Crystal record: FeRh5Ni2 (I4/mmm)

FeRh5Ni2 was derived from MnRh5Ni2 (I4/mmm) by replacing Mn by Fe.

We optimised the atoms and lattice with plane-wave r2SCAN in VASP, keeping the symmetry. For comparison we relaxed it with PBEsol (GPAW) and the machine-learned potential PET-OMat-S.

Computing times, on virtual CPUs of a shared AMD EPYC server
Method | k-points | One run
r2SCAN (VASP) | 11×11×11 | not given
PBEsol (GPAW) | 11×11×11 | 20 min on 8 CPUs
PET-OMat-S | n/a | under 1 s on 1 CPU
PBEsol+DMFT (w2dynamics) | 10×10×10 | not given
One run is the wall time to compute the 8-atom cell from scratch, at fixed geometry with those k-points, plus any analysis of its bands, orbitals and charges, which differs between methods. DMFT's k-points and times are for primitive cells, which can have fewer atoms, and one run covers its bands and all the iterations of its loop.

r2SCAN tends to overstate a metal's moments. The density of states is a broadened average over interpolated bands, and can be 20% or more from the value at the Fermi level itself. The spins were started parallel, and another order may lie lower.

The crystal is tetragonal (I4/mmm). Its primitive cell in extended XYZ format, in Å:
8
Lattice="0 -3.75 0 -3.75 0 0 1.875 -1.875 -7.3691" pbc="T T T"
Fe 0 0 0
Ni -1.875 -1.875 -3.674
Ni 0 -3.75 -3.695
Rh -1.875 -1.875 0
Rh -1.875 -3.75 -5.469
Rh 0 -1.875 -1.901
Rh 0 -1.875 -5.469
Rh -1.875 -3.75 -1.901

Property | Method and value
Formation energy (eV/atom) | r2SCAN gives −0.024, PBEsol gives 0.013, PET-OMat-S gives 0.002
Spin moment per atom (μB) | r2SCAN gives 0.89, PBEsol gives 0.39
Volume per atom (Å³) | r2SCAN gives 12.95, PBEsol gives 12.65, PET-OMat-S gives 12.85
Bulk modulus (GPa) | PET-OMat-S gives 195
Density of states at E_F (states/eV per atom) | r2SCAN gives 1.02, PBEsol gives 1.57

It has no band gap in r2SCAN, and the states at the Fermi level are mainly Rh d and Ni d. Dynamical mean-field theory (PBEsol+DMFT in w2dynamics; U = 6.6 eV and J = 0.82 eV on Fe d; U = 8.5 eV and J = 0.93 eV on Ni d; U = 4.5 eV and J = 0.67 eV on Rh d) describes the paramagnet at 600 K. Such results depend on U and J. The paramagnet is a metal whose carriers scatter off the localised d electrons of Fe, so no mass enhancement is given. It has unscreened d moments of up to 2.5 μB.

At 0 K, PET-OMat-S finds no imaginary vibration in a supercell of 32 atoms.